LaVS4 (P2/m)

This crystal was modelled from LaVSe4 (P2/m; itself made from HfSe2 by substitution) by replacing Se by S.

VASP relaxed the cell in PBE+D3(BJ), with PBE PAW potentials (S, V_sv, La), a 500 eV cutoff, Gaussian smearing of 0.1 eV. That geometry also served for r2SCAN+D3(BJ)-ATM (our DFT code).

Computing times, on virtual CPUs of a shared Intel Xeon (Granite Rapids) server
Method | k-points | One run
PBE+D3(BJ) (VASP) | 8×10×6 | not given
r2SCAN+D3(BJ)-ATM (our DFT code) | 8×10×6 | 2.2 min on 2 CPUs
HSE06 (our DFT code) | 5×6×3 | 5.6 min on 2 CPUs
One run is the wall time to compute the 6-atom cell from scratch, at fixed geometry with those k-points, plus any analysis of its bands, orbitals and charges, which differs between methods.

The cell's proportions changed by 33% as it relaxed. A machine-learned potential finds that this structure, once disturbed, distorts and gains at least 86 meV per atom. The density of states is a broadened average over interpolated bands, and can be 20% or more from the value at the Fermi level itself. The formation energy's elemental references include the S8 molecule. Bulk LaVS4 was computed with parallel spins. At its relaxed geometry under PBE+D3(BJ), one antiparallel start ends within 15 meV per magnetic atom, so the true order is left open.

The crystal is monoclinic (P2/m). Its primitive cell in JSON:
{"lattice_angstrom": [[4.1333, 0.0, -0.9943], [0.0, 3.7018, 0.0], [-1.0324, 0.0, 7.858]], "species": ["V", "S", "S", "S", "S", "La"], "fractional": [[0.0, 0.5, 0.5], [0.3558, 0.5, 0.8069], [0.7442, 0.0, 0.5896], [0.2558, 0.0, 0.4104], [0.6442, 0.5, 0.1931], [0.0, 0.0, 0.0]]}

Formation energy (eV/atom): PBE+D3(BJ) gives −1.241
Spin moment per atom (μB): PBE+D3(BJ) gives 0.32, r2SCAN+D3(BJ)-ATM gives 0.33
Volume per atom (Å³): PBE+D3(BJ) gives 19.41
Density of states at E_F (states/eV per atom): PBE+D3(BJ) gives 0.67, r2SCAN+D3(BJ)-ATM gives 0.18

It has no band gap in PBE+D3(BJ), and the states at the Fermi level are mainly V d.